Computed properties of Sn2SSeTe2 (C2/m)

The starting structure is that of SnS2 (Fd-3m), with 1/2 of the S replaced by Te and 1/4 of the S replaced by Se in one ordered arrangement.

The geometry is from PBE (VASP, 500 eV cutoff) under symmetry constraints. Single-point runs followed with rSCAN (VASP). Values from the machine-learned potential SevenNet-0 follow a separate relaxation.

Computing times, on virtual CPUs of a shared server
Method | k-points | One run
PBE (VASP) | 5×5×4 | 3.1 min on 4 CPUs
rSCAN (VASP) | 5×5×4 | 4.4 min on 8 CPUs
SevenNet-0 | n/a | under 1 s on 1 CPU
One run is the wall time to compute the 12-atom cell from scratch, at fixed geometry with those k-points, plus any analysis of its bands, orbitals and charges, which differs between methods.

The density of states is a broadened average over interpolated bands, and can be 20% or more from the value at the Fermi level itself. The formation energy's elemental references include the S8 molecule.

data_Sn2SSeTe2
_symmetry_space_group_name_H-M 'C2/m'
_symmetry_Int_Tables_number 12
_cell_length_a 14.009
_cell_length_b 7.553
_cell_length_c 8.554
_cell_angle_alpha 90
_cell_angle_beta 126.45
_cell_angle_gamma 90
loop_
_atom_site_label
_atom_site_fract_x
_atom_site_fract_y
_atom_site_fract_z
S1 0.2379 0 0.6995
Se1 0.249 0 0.267
Sn1 0 0 0
Sn2 0 0 0.5
Sn3 0.25 0.25 0.5
Te1 0.4852 0.2217 0.2355

Method | Formation energy (eV/atom) | Volume per atom (Å³) | Bulk modulus (GPa) | Density of states within 0.4 eV of E_F (states/eV per atom)
PBE | −0.201 | 30.33 | n/a | 0.32
SevenNet-0 | −0.248 | 30.25 | 21 | n/a
rSCAN | n/a | n/a | n/a | 0.26

It has no band gap in PBE, and the states at the Fermi level are mainly Te p and Sn s.

At 0 K, SevenNet-0 finds no imaginary vibration at the zone centre.